Relaxed structures: HgCoC4N4Se4

Biaxial strain was applied to HgCoC4N4Se4 in the (001) plane. Positive strain is tensile. The atoms and the rest of the lattice relaxed, so that the only stress is the imposed one.

HgCoC4N4Se4 (I-4), spin-polarized, relaxed in HSE06:
{"group": "I-4", "cell": {"a": 11.338, "c": 5.37}, "sites": [["C", "8g", 0.0585, 0.2855, 0.0903], ["Co", "2d", 0, 0.5, 0.75], ["Hg", "2a", 0, 0, 0], ["N", "8g", 0.0353, 0.3648, 0.9636], ["Se", "8g", 0.0984, 0.1656, 0.2926]]}

HgCoC4N4Se4 (I-4), -1.6% biaxial strain in the (001) plane, spin-polarized, relaxed in HSE06:
{"group": "I-4", "cell": {"a": 11.155, "c": 5.49}, "sites": [["C", "8g", 0.0619, 0.2859, 0.0903], ["Co", "2d", 0, 0.5, 0.75], ["Hg", "2a", 0, 0, 0], ["N", "8g", 0.0387, 0.365, 0.9623], ["Se", "8g", 0.101, 0.1651, 0.2917]]}

HgCoC4N4Se4 (I-4), -1.6% biaxial strain in the (001) plane, spin-polarized, relaxed in PBEsol (doubtful: it relaxed to a cell whose proportions differ from the given one's by over 8%):
{"group": "I-4", "cell": {"a": 10.974, "c": 4.975}, "sites": [["C", "8g", 0.0685, 0.2856, 0.109], ["Co", "2d", 0, 0.5, 0.75], ["Hg", "2a", 0, 0, 0], ["N", "8g", 0.0422, 0.3681, 0.9706], ["Se", "8g", 0.1114, 0.1602, 0.3209]]}

HgCoC4N4Se4 (I-4), -1.6% biaxial strain in the (001) plane, spin-polarized, relaxed in r2SCAN (doubtful: it relaxed to a cell whose proportions differ from the given one's by over 8%):
{"group": "I-4", "cell": {"a": 11.082, "c": 5.03}, "sites": [["C", "8g", 0.0706, 0.2856, 0.1072], ["Co", "2d", 0, 0.5, 0.75], ["Hg", "2a", 0, 0, 0], ["N", "8g", 0.0433, 0.3669, 0.9737], ["Se", "8g", 0.1151, 0.1613, 0.3129]]}

HgCoC4N4Se4 (I-4), -0.8% biaxial strain in the (001) plane, spin-polarized, relaxed in HSE06:
{"group": "I-4", "cell": {"a": 11.245, "c": 5.427}, "sites": [["C", "8g", 0.0603, 0.2857, 0.0905], ["Co", "2d", 0, 0.5, 0.75], ["Hg", "2a", 0, 0, 0], ["N", "8g", 0.0371, 0.3649, 0.9631], ["Se", "8g", 0.0998, 0.1653, 0.2923]]}

HgCoC4N4Se4 (I-4), -0.8% biaxial strain in the (001) plane, spin-polarized, relaxed in PBEsol (doubtful: it relaxed to a cell whose proportions differ from the given one's by over 8%):
{"group": "I-4", "cell": {"a": 11.064, "c": 4.916}, "sites": [["C", "8g", 0.0672, 0.2855, 0.109], ["Co", "2d", 0, 0.5, 0.75], ["Hg", "2a", 0, 0, 0], ["N", "8g", 0.041, 0.3681, 0.9713], ["Se", "8g", 0.1103, 0.1605, 0.3212]]}

HgCoC4N4Se4 (I-4), -0.8% biaxial strain in the (001) plane, spin-polarized, relaxed in r2SCAN (doubtful: it relaxed to a cell whose proportions differ from the given one's by over 8%):
{"group": "I-4", "cell": {"a": 11.172, "c": 4.954}, "sites": [["C", "8g", 0.0701, 0.2853, 0.1074], ["Co", "2d", 0, 0.5, 0.75], ["Hg", "2a", 0, 0, 0], ["N", "8g", 0.0427, 0.3669, 0.9748], ["Se", "8g", 0.1151, 0.1613, 0.3132]]}

HgCoC4N4Se4 (I-4), +0.8% biaxial strain in the (001) plane, spin-polarized, relaxed in HSE06:
{"group": "I-4", "cell": {"a": 11.427, "c": 5.315}, "sites": [["C", "8g", 0.0567, 0.2854, 0.0903], ["Co", "2d", 0, 0.5, 0.75], ["Hg", "2a", 0, 0, 0], ["N", "8g", 0.0336, 0.3648, 0.9642], ["Se", "8g", 0.0969, 0.166, 0.293]]}

HgCoC4N4Se4 (I-4), +0.8% biaxial strain in the (001) plane, spin-polarized, relaxed in PBEsol (doubtful: it relaxed to a cell whose proportions differ from the given one's by over 8%):
{"group": "I-4", "cell": {"a": 11.242, "c": 4.807}, "sites": [["C", "8g", 0.0643, 0.2855, 0.1089], ["Co", "2d", 0, 0.5, 0.75], ["Hg", "2a", 0, 0, 0], ["N", "8g", 0.0385, 0.3682, 0.9727], ["Se", "8g", 0.1078, 0.1614, 0.3216]]}

HgCoC4N4Se4 (I-4), +0.8% biaxial strain in the (001) plane, spin-polarized, relaxed in r2SCAN (doubtful: it relaxed to a cell whose proportions differ from the given one's by over 8%):
{"group": "I-4", "cell": {"a": 11.352, "c": 4.807}, "sites": [["C", "8g", 0.0688, 0.285, 0.1076], ["Co", "2d", 0, 0.5, 0.75], ["Hg", "2a", 0, 0, 0], ["N", "8g", 0.0411, 0.3669, 0.9768], ["Se", "8g", 0.1147, 0.1615, 0.3133]]}

HgCoC4N4Se4 (I-4), +1.6% biaxial strain in the (001) plane, spin-polarized, relaxed in HSE06:
{"group": "I-4", "cell": {"a": 11.518, "c": 5.265}, "sites": [["C", "8g", 0.0548, 0.2853, 0.09], ["Co", "2d", 0, 0.5, 0.75], ["Hg", "2a", 0, 0, 0], ["N", "8g", 0.032, 0.3647, 0.9646], ["Se", "8g", 0.0952, 0.1664, 0.2931]]}

HgCoC4N4Se4 (I-4), +1.6% biaxial strain in the (001) plane, spin-polarized, relaxed in PBEsol (doubtful: it relaxed to a cell whose proportions differ from the given one's by over 8%):
{"group": "I-4", "cell": {"a": 11.331, "c": 4.758}, "sites": [["C", "8g", 0.0626, 0.2855, 0.1088], ["Co", "2d", 0, 0.5, 0.75], ["Hg", "2a", 0, 0, 0], ["N", "8g", 0.037, 0.3682, 0.9734], ["Se", "8g", 0.1062, 0.1619, 0.3218]]}

HgCoC4N4Se4 (I-4), +1.6% biaxial strain in the (001) plane, spin-polarized, relaxed in r2SCAN (doubtful: it relaxed to a cell whose proportions differ from the given one's by over 8%):
{"group": "I-4", "cell": {"a": 11.443, "c": 4.739}, "sites": [["C", "8g", 0.0679, 0.2849, 0.1075], ["Co", "2d", 0, 0.5, 0.75], ["Hg", "2a", 0, 0, 0], ["N", "8g", 0.0403, 0.3668, 0.9777], ["Se", "8g", 0.1142, 0.1618, 0.3132]]}

HgCoC4N4Se4 (I-4), +1.6% biaxial strain in the (001) plane, other dimensions held, spin-polarized, relaxed in HSE06:
{"group": "I-4", "cell": {"a": 11.518, "c": 5.378}, "sites": [["C", "8g", 0.0526, 0.2859, 0.0863], ["Co", "2d", 0, 0.5, 0.75], ["Hg", "2a", 0, 0, 0], ["N", "8g", 0.0306, 0.3647, 0.9614], ["Se", "8g", 0.092, 0.1678, 0.2883]]}

HgCoC4N4Se4 (I-4), +1.6% biaxial strain in the (001) plane, other dimensions held, spin-polarized, relaxed in PBEsol (doubtful: it relaxed to a cell whose proportions differ from the given one's by over 8%):
{"group": "I-4", "cell": {"a": 11.331, "c": 4.859}, "sites": [["C", "8g", 0.0597, 0.2859, 0.1056], ["Co", "2d", 0, 0.5, 0.75], ["Hg", "2a", 0, 0, 0], ["N", "8g", 0.035, 0.3682, 0.9708], ["Se", "8g", 0.1024, 0.1632, 0.3182]]}

HgCoC4N4Se4 (I-4), +1.6% biaxial strain in the (001) plane, other dimensions held, spin-polarized, relaxed in r2SCAN (doubtful: it relaxed to a cell whose proportions differ from the given one's by over 8%):
{"group": "I-4", "cell": {"a": 11.443, "c": 4.878}, "sites": [["C", "8g", 0.0645, 0.2856, 0.1036], ["Co", "2d", 0, 0.5, 0.75], ["Hg", "2a", 0, 0, 0], ["N", "8g", 0.0381, 0.3669, 0.974], ["Se", "8g", 0.1093, 0.1636, 0.3092]]}
